Mg2Cd3Se3Te2 (R3m)

The starting structure is that of CdSe (F-43m), with 2/5 of the Se replaced by Te and 2/5 of the Cd replaced by Mg in one ordered arrangement.

We optimised the atoms and lattice with plane-wave HSE06 in our DFT code, keeping the symmetry. For comparison we relaxed it with r2SCAN (our DFT code) and the machine-learned potential PET-MAD-S 1.6.

Computing times, on virtual CPUs of a shared AMD EPYC server
Method | k-points | One run
HSE06 (our DFT code) | 6×6×6 | 72 s on 12 CPUs
HSE06 (VASP) | 4×4×4 | not given
r2SCAN (our DFT code) | 6×6×6 | 2.1 min on 1 CPU
r2SCAN+rVV10 (our DFT code) | 6×6×6 | 77 s on 1 CPU
TM (VASP) | 6×6×6 | not given
HISS (our DFT code) | 4×4×4 | 84 s on 4 CPUs
PET-MAD-S 1.6 | n/a | under 1 s on 1 CPU
One run is the wall time to compute the 10-atom cell from scratch, at fixed geometry with those k-points, plus any analysis of its bands, orbitals and charges, which differs between methods. Semilocal runs correct the energies, forces and stresses of HSE06 (VASP) and HISS (our DFT code) for a coarse k-mesh, and a single run's time leaves them out.

Spin-orbit coupling is left out of the properties listed below, though the crystal holds Te.

data_Mg2Cd3Se3Te2
_symmetry_space_group_name_H-M 'R3m'
_symmetry_Int_Tables_number 160
_cell_length_a 4.423
_cell_length_b 4.423
_cell_length_c 54.014
_cell_angle_alpha 90
_cell_angle_beta 90
_cell_angle_gamma 120
loop_
_atom_site_label
_atom_site_fract_x
_atom_site_fract_y
_atom_site_fract_z
Mg1 0 0 0.0022
Mg2 0 0 0.7947
Se1 0 0 0.3487
Se2 0 0 0.7471
Se3 0 0 0.9545
Cd1 0 0 0.398
Cd2 0 0 0.1992
Cd3 0 0 0.6055
Te1 0 0 0.147
Te2 0 0 0.5531

Property | HSE06 | r2SCAN | PET-MAD-S 1.6
Band gap (eV) | 1.24 | 0.87 | n/a
Formation energy (eV/atom) | −0.907 | −0.913 | −0.925
Volume per atom (Å³) | 30.51 | 30.41 | 30.37
Bulk modulus (GPa) | n/a | n/a | 42
Harmonic-mean electron mass (m_e) | n/a | 0.134 | n/a
Harmonic-mean hole mass (m_e) | n/a | 0.35 | n/a

In HSE06 the gap is direct; the valence edge is mainly Te p; the conduction edge is mainly Cd s and Se s. LDA in the program VASP disagrees on the band gap, giving 0.20 eV. PBEsol in our DFT code disagrees on the band gap, giving 0.34 eV.

At 0 K, PBEsol in our DFT code finds no imaginary vibration at the zone centre.